Relaxed structures: CaPbTe2

In CaPbTe2, every Ca atom was replaced by Cd or Ba. Each began in the structure of CaPbTe2, and the atoms and the lattice relaxed within its symmetry.

CaPbTe2 (R-3m), relaxed in LDA (GPAW):
{"group": "R-3m", "cell": {"a": 4.449, "c": 22.005}, "sites": [["Ca", "3a", 0, 0, 0], ["Pb", "3b", 0, 0, 0.5], ["Te", "6c", 0, 0, 0.2527]]}

CaPbTe2 (R-3m), relaxed in rMS-RPBEl (VASP):
{"group": "R-3m", "cell": {"a": 4.601, "c": 22.691}, "sites": [["Ca", "3a", 0, 0, 0], ["Pb", "3b", 0, 0, 0.5], ["Te", "6c", 0, 0, 0.2513]]}

CdPbTe2 (R-3m), relaxed in r2SCAN (VASP):
{"group": "R-3m", "cell": {"a": 4.465, "c": 21.839}, "sites": [["Cd", "3a", 0, 0, 0], ["Pb", "3b", 0, 0, 0.5], ["Te", "6c", 0, 0, 0.2572]]}

BaPbTe2 (R-3m), relaxed in LDA (GPAW):
{"group": "R-3m", "cell": {"a": 4.681, "c": 23.073}, "sites": [["Ba", "3a", 0, 0, 0], ["Pb", "3b", 0, 0, 0.5], ["Te", "6c", 0, 0, 0.2437]]}

BaPbTe2 (R-3m), relaxed in rMS-RPBEl (VASP):
{"group": "R-3m", "cell": {"a": 4.84, "c": 23.651}, "sites": [["Ba", "3a", 0, 0, 0], ["Pb", "3b", 0, 0, 0.5], ["Te", "6c", 0, 0, 0.2434]]}
